V12Co8In3C6 (Fm-3m)

The starting structure is that of Co20In3B6 (Fm-3m), with the Co on one of its sites replaced by V, and B replaced by C.

Method
VASP relaxed the atoms and the lattice in PBE, with PBE PAW potentials (C, V_pv, Co, In_d), a 520 eV cutoff, Gaussian smearing of 0.1 eV and 4×4×4 k-points along the computed cell's own vectors. The spins are collinear and spin–orbit coupling is left out, so no moment has an orbital part. An atom's moment is the part within a sphere round it, so the atoms' moments needn't add up to the cell's.

Computing times, on virtual CPUs of a shared Intel Xeon server
Method | k-points | Work | Runs | Total CPU time
PBE (VASP) | 4×4×4 | 1 cell of 29 atoms, relaxed | 2 | 63 min
A total includes any relaxation, mostly from another method's geometry, and further runs for band edges, spin states, other properties or references, whose cells and meshes can differ.

The PBE formation energy is against the pure elements, each relaxed by the same method, and has no fitted corrections. In a test on known compounds, such values lay typically 0.05 eV per atom from measured enthalpies, and over 0.18 in one case of ten. It doesn't show whether the crystal is stable against other compounds.

Structure
The crystal is cubic, Fm-3m (No. 225), with a = 10.897 Å. These and the sites are of the conventional cell, and the computed one has 29 atoms.

Element | Site | Position | Spin moment in PBE (μB)
C | 24e | 0, 0, 0.2891 | 0.00
V | 48h | 0, 0.1751, 0.1751 | 0.00
Co | 32f | 0.1115, 0.1115, 0.3885 | 0.00
In | 4a | 0, 0, 0 | 0.00
In | 8c | 1/4, 1/4, 1/4 | 0.00

Results
Net spin moment of the 29-atom cell: PBE gives 0.00 μB
Formation energy: PBE gives −0.059 eV/atom
Volume: PBE gives 11.15 Å³ per atom

In PBE the state given has no atom with a moment of 0.1 μB or more, and no gap or one of under 0.1 eV. Its spins started with sizes of 2.5 μB on V and 2.5 μB on Co. The crystal was relaxed from a start with parallel spins. No antiparallel start was tried, and one might keep its moments. The relaxation kept the symmetry of the atoms and their starting spins. Any distortions of under 0.02 Å were then averaged out.